Relaxed structures: ScInAlN3

The Sc and In atoms of ScInAlN3 were arranged in different patterns on the sites that they share. All patterns used one cell of 24 atoms with 8 of these sites, and the atoms and the lattice relaxed.

ScInAlN3 (P-3m1), P-3m1 order with 33% unlike pairs, relaxed in r2SCAN:
{"group": "P-3m1", "cell": {"a": 3.126, "c": 15.266}, "sites": [["Al", "2d", "1/3", "2/3", 0.666], ["In", "1a", 0, 0, 0], ["In", "1b", 0, 0, 0.5], ["N", "2c", 0, 0, 0.2604], ["N", "2d", "1/3", "2/3", 0.4064], ["N", "2d", "1/3", "2/3", 0.9088], ["Sc", "2d", "1/3", "2/3", 0.1746]]}

ScInAlN3 (P-3m1), P-3m1 order with 33% unlike pairs, relaxed in PBEsol:
{"group": "P-3m1", "cell": {"a": 3.12, "c": 15.207}, "sites": [["Al", "2d", "1/3", "2/3", 0.6666], ["In", "1a", 0, 0, 0], ["In", "1b", 0, 0, 0.5], ["N", "2c", 0, 0, 0.2596], ["N", "2d", "1/3", "2/3", 0.4058], ["N", "2d", "1/3", "2/3", 0.9084], ["Sc", "2d", "1/3", "2/3", 0.1742]]}

ScInAlN3 (P3m1), P3m1 order with 25% unlike pairs, relaxed in r2SCAN:
{"group": "P3m1", "cell": {"a": 3.125, "c": 30.528}, "sites": [["Al", "1b", "1/3", "2/3", 0.3286], ["Al", "1b", "1/3", "2/3", 0.835], ["Al", "1c", "2/3", "1/3", 0.1692], ["Al", "1c", "2/3", "1/3", 0.6691], ["In", "1a", 0, 0, 0.0021], ["In", "1a", 0, 0, 0.4956], ["In", "1a", 0, 0, 0.752], ["In", "1b", "1/3", "2/3", 0.5862], ["N", "1a", 0, 0, 0.1324], ["N", "1a", 0, 0, 0.3656], ["N", "1a", 0, 0, 0.6331], ["N", "1a", 0, 0, 0.8719], ["N", "1b", "1/3", "2/3", 0.2061], ["N", "1b", "1/3", "2/3", 0.4501], ["N", "1b", "1/3", "2/3", 0.7053], ["N", "1b", "1/3", "2/3", 0.9565], ["N", "1c", "2/3", "1/3", 0.0478], ["N", "1c", "2/3", "1/3", 0.2918], ["N", "1c", "2/3", "1/3", 0.541], ["N", "1c", "2/3", "1/3", 0.7989], ["Sc", "1a", 0, 0, 0.2489], ["Sc", "1b", "1/3", "2/3", 0.0894], ["Sc", "1c", "2/3", "1/3", 0.4084], ["Sc", "1c", "2/3", "1/3", 0.9148]]}

ScInAlN3 (P3m1), P3m1 order with 25% unlike pairs, relaxed in PBEsol:
{"group": "P3m1", "cell": {"a": 3.119, "c": 30.412}, "sites": [["Al", "1b", "1/3", "2/3", 0.3284], ["Al", "1b", "1/3", "2/3", 0.8356], ["Al", "1c", "2/3", "1/3", 0.1692], ["Al", "1c", "2/3", "1/3", 0.6691], ["In", "1a", 0, 0, 0.0024], ["In", "1a", 0, 0, 0.495], ["In", "1a", 0, 0, 0.7523], ["In", "1b", "1/3", "2/3", 0.586], ["N", "1a", 0, 0, 0.1322], ["N", "1a", 0, 0, 0.3653], ["N", "1a", 0, 0, 0.6331], ["N", "1a", 0, 0, 0.8727], ["N", "1b", "1/3", "2/3", 0.2062], ["N", "1b", "1/3", "2/3", 0.4493], ["N", "1b", "1/3", "2/3", 0.7054], ["N", "1b", "1/3", "2/3", 0.9566], ["N", "1c", "2/3", "1/3", 0.0483], ["N", "1c", "2/3", "1/3", 0.2913], ["N", "1c", "2/3", "1/3", 0.5406], ["N", "1c", "2/3", "1/3", 0.7996], ["Sc", "1a", 0, 0, 0.2488], ["Sc", "1b", "1/3", "2/3", 0.0896], ["Sc", "1c", "2/3", "1/3", 0.4079], ["Sc", "1c", "2/3", "1/3", 0.9152]]}

ScInAlN3 (P-3m1), P-3m1 order with 17% unlike pairs, relaxed in r2SCAN:
{"group": "P-3m1", "cell": {"a": 3.119, "c": 30.648}, "sites": [["Al", "2d", "1/3", "2/3", 0.3352], ["Al", "2d", "1/3", "2/3", 0.8302], ["In", "2c", 0, 0, 0.2524], ["In", "2d", "1/3", "2/3", 0.0871], ["N", "2c", 0, 0, 0.1337], ["N", "2c", 0, 0, 0.3718], ["N", "2d", "1/3", "2/3", 0.2058], ["N", "2d", "1/3", "2/3", 0.4573], ["N", "2d", "1/3", "2/3", 0.7009], ["N", "2d", "1/3", "2/3", 0.9584], ["Sc", "1a", 0, 0, 0], ["Sc", "1b", 0, 0, 0.5], ["Sc", "2d", "1/3", "2/3", 0.5855]]}

ScInAlN3 (P-3m1), P-3m1 order with 17% unlike pairs, relaxed in PBEsol:
{"group": "P-3m1", "cell": {"a": 3.112, "c": 30.549}, "sites": [["Al", "2d", "1/3", "2/3", 0.3358], ["Al", "2d", "1/3", "2/3", 0.8302], ["In", "2c", 0, 0, 0.2528], ["In", "2d", "1/3", "2/3", 0.0869], ["N", "2c", 0, 0, 0.1338], ["N", "2c", 0, 0, 0.3725], ["N", "2d", "1/3", "2/3", 0.2059], ["N", "2d", "1/3", "2/3", 0.4575], ["N", "2d", "1/3", "2/3", 0.7003], ["N", "2d", "1/3", "2/3", 0.9587], ["Sc", "1a", 0, 0, 0], ["Sc", "1b", 0, 0, 0.5], ["Sc", "2d", "1/3", "2/3", 0.5851]]}

ScInAlN3 (P3m1), P3m1 order with 17% unlike pairs, relaxed in r2SCAN:
{"group": "P3m1", "cell": {"a": 3.121, "c": 30.597}, "sites": [["Al", "1b", "1/3", "2/3", 0.3317], ["Al", "1b", "1/3", "2/3", 0.8308], ["Al", "1c", "2/3", "1/3", 0.166], ["Al", "1c", "2/3", "1/3", 0.6717], ["In", "1a", 0, 0, 0.2489], ["In", "1a", 0, 0, 0.4984], ["In", "1b", "1/3", "2/3", 0.5889], ["In", "1c", "2/3", "1/3", 0.9137], ["N", "1a", 0, 0, 0.1293], ["N", "1a", 0, 0, 0.3685], ["N", "1a", 0, 0, 0.6356], ["N", "1a", 0, 0, 0.8669], ["N", "1b", "1/3", "2/3", 0.2021], ["N", "1b", "1/3", "2/3", 0.453], ["N", "1b", "1/3", "2/3", 0.7084], ["N", "1b", "1/3", "2/3", 0.9591], ["N", "1c", "2/3", "1/3", 0.0437], ["N", "1c", "2/3", "1/3", 0.2956], ["N", "1c", "2/3", "1/3", 0.5437], ["N", "1c", "2/3", "1/3", 0.794], ["Sc", "1a", 0, 0, 0.0008], ["Sc", "1a", 0, 0, 0.7513], ["Sc", "1b", "1/3", "2/3", 0.0866], ["Sc", "1c", "2/3", "1/3", 0.4113]]}

ScInAlN3 (P3m1), P3m1 order with 17% unlike pairs, relaxed in PBEsol:
{"group": "P3m1", "cell": {"a": 3.115, "c": 30.49}, "sites": [["Al", "1b", "1/3", "2/3", 0.3318], ["Al", "1b", "1/3", "2/3", 0.8309], ["Al", "1c", "2/3", "1/3", 0.1655], ["Al", "1c", "2/3", "1/3", 0.6721], ["In", "1a", 0, 0, 0.2487], ["In", "1a", 0, 0, 0.4982], ["In", "1b", "1/3", "2/3", 0.589], ["In", "1c", "2/3", "1/3", 0.9141], ["N", "1a", 0, 0, 0.1287], ["N", "1a", 0, 0, 0.3687], ["N", "1a", 0, 0, 0.636], ["N", "1a", 0, 0, 0.867], ["N", "1b", "1/3", "2/3", 0.2017], ["N", "1b", "1/3", "2/3", 0.4525], ["N", "1b", "1/3", "2/3", 0.7089], ["N", "1b", "1/3", "2/3", 0.9597], ["N", "1c", "2/3", "1/3", 0.0436], ["N", "1c", "2/3", "1/3", 0.2957], ["N", "1c", "2/3", "1/3", 0.5436], ["N", "1c", "2/3", "1/3", 0.7939], ["Sc", "1a", 0, 0, 0.0009], ["Sc", "1a", 0, 0, 0.7515], ["Sc", "1b", "1/3", "2/3", 0.0863], ["Sc", "1c", "2/3", "1/3", 0.4112]]}
